Relaxed structures: In2NP

One point defect at a time was put into In2NP: N vacancy; Li interstitial. The perfect cell has 36 atoms. Its lattice was held, and the atoms relaxed.

A neutral N vacancy in In2NP (P3m1), 36-atom cell, relaxed in PBEsol (VASP):
{"group": "R3m", "cell": {"a": 11.461, "c": 19.116}, "sites": [["In", "3a", 0, 0, 0.1528], ["In", "3a", 0, 0, 0.4896], ["In", "3a", 0, 0, 0.786], ["In", "9b", 0.2105, 0.4209, 0.3465], ["In", "9b", 0.2187, 0.1093, 0.0072], ["In", "9b", 0.2213, 0.1107, 0.3446], ["In", "18c", 0.0012, 0.3338, 0.4892], ["N", "3a", 0, 0, 0.0402], ["N", "3a", 0, 0, 0.3765], ["N", "18c", 0.0019, 0.3399, 0.7085], ["P", "9b", 0.2039, 0.1019, 0.8704], ["P", "9b", 0.2204, 0.1102, 0.2112], ["P", "9b", 0.2222, 0.1111, 0.5474]]}

A neutral Li interstitial in In2NP (P3m1), 36-atom cell, relaxed in PBEsol (VASP):
{"group": "R3m", "cell": {"a": 11.461, "c": 19.116}, "sites": [["In", "3a", 0, 0, 0.1381], ["In", "3a", 0, 0, 0.4815], ["In", "3a", 0, 0, 0.8145], ["In", "9b", 0.2159, 0.4318, 0.0097], ["In", "9b", 0.2209, 0.4417, 0.6694], ["In", "9b", 0.2216, 0.1108, 0.6721], ["In", "18c", 0.0018, 0.3346, 0.8166], ["Li", "3a", 0, 0, 0.2691], ["N", "3a", 0, 0, 0.0285], ["N", "3a", 0, 0, 0.3682], ["N", "3a", 0, 0, 0.7015], ["N", "18c", 0.003, 0.3334, 0.703], ["P", "9b", 0.2173, 0.1087, 0.2066], ["P", "9b", 0.2218, 0.1109, 0.5384], ["P", "9b", 0.222, 0.111, 0.8703]]}
